Relaxed structures: Cu2TlTe2

In Cu2TlTe2, every Te atom was replaced by S or Se. Each began in the structure of Cu2TlTe2, and the atoms and the lattice relaxed within its symmetry.

Cu2TlTe2 (I4/mmm), relaxed in LDA (GPAW):
{"group": "I4/mmm", "cell": {"a": 3.858, "c": 15.105}, "sites": [["Cu", "4d", 0, 0.5, 0.25], ["Te", "4e", 0, 0, 0.3625], ["Tl", "2a", 0, 0, 0]]}

Cu2TlS2 (I4/mmm), relaxed in r2SCAN (VASP):
{"group": "I4/mmm", "cell": {"a": 3.761, "c": 13.589}, "sites": [["Cu", "4d", 0, 0.5, 0.25], ["S", "4e", 0, 0, 0.3519], ["Tl", "2a", 0, 0, 0]]}

Cu2TlS2 (I4/mmm), relaxed in LDA (GPAW):
{"group": "I4/mmm", "cell": {"a": 3.647, "c": 13.206}, "sites": [["Cu", "4d", 0, 0.5, 0.25], ["S", "4e", 0, 0, 0.3563], ["Tl", "2a", 0, 0, 0]]}

Cu2TlSe2 (I4/mmm), held on the lattice of Cu2TlTe2, relaxed in r2SCAN (VASP):
{"group": "I4/mmm", "cell": {"a": 4.018, "c": 15.492}, "sites": [["Cu", "4d", 0, 0.5, 0.25], ["Se", "4e", 0, 0, 0.3449], ["Tl", "2a", 0, 0, 0]]}

Cu2TlSe2 (I4/mmm), held on the lattice of Cu2TlTe2, relaxed in PBEsol (Quantum ESPRESSO):
{"group": "I4/mmm", "cell": {"a": 3.912, "c": 15.308}, "sites": [["Cu", "4d", 0, 0.5, 0.25], ["Se", "4e", 0, 0, 0.3482], ["Tl", "2a", 0, 0, 0]]}

Cu2TlSe2 (I4/mmm), held on the lattice of Cu2TlTe2, relaxed in LDA (GPAW):
{"group": "I4/mmm", "cell": {"a": 3.857, "c": 15.103}, "sites": [["Cu", "4d", 0, 0.5, 0.25], ["Se", "4e", 0, 0, 0.3495], ["Tl", "2a", 0, 0, 0]]}
